Relaxed structures: AgCdSb3

Sheets with different numbers of (001) layers were taken from layered AgCdSb3, stacked as in the bulk. Indices refer to the conventional cell of the ordered crystal (I4mm). Each sheet stands free in vacuum, and its atoms and in-plane lattice relaxed.

A sheet of AgCdSb3 (I4mm), 1 layer, relaxed in rVV10:
5
Lattice="4.0114 0 0 0 4.0114 0 0 0 18.7389" pbc="T T F"
Sb 0 0 6.538
Sb 2.006 2.006 7.814
Ag 0 0 9.4
Cd 2.006 2.006 10.984
Sb 0 0 12.18

A sheet of AgCdSb3 (I4mm), 2 layers, relaxed in rVV10:
10
Lattice="4.0078 0 0 0 4.0078 0 0 0 27.2157" pbc="T T F"
Sb 0 0 6.509
Sb 2.004 2.004 7.771
Ag 0 0 9.372
Cd 2.004 2.004 10.884
Sb 0 0 12.176
Sb 2.004 2.004 15.029
Sb 0 0 16.337
Ag 2.004 2.004 17.925
Cd 0 0 19.497
Sb 2.004 2.004 20.716

A sheet of AgCdSb3 (I4mm), 3 layers, relaxed in rVV10:
15
Lattice="4.0127 0 0 0 4.0127 0 0 0 35.6926" pbc="T T F"
Sb 0 0 6.52
Sb 2.006 2.006 7.774
Ag 0 0 9.377
Cd 2.006 2.006 10.884
Sb 0 0 12.178
Sb 2.006 2.006 15.002
Sb 0 0 16.269
Ag 2.006 2.006 17.885
Cd 0 0 19.386
Sb 2.006 2.006 20.693
Sb 0 0 23.519
Sb 2.006 2.006 24.82
Ag 0 0 26.411
Cd 2.006 2.006 27.983
Sb 0 0 29.199
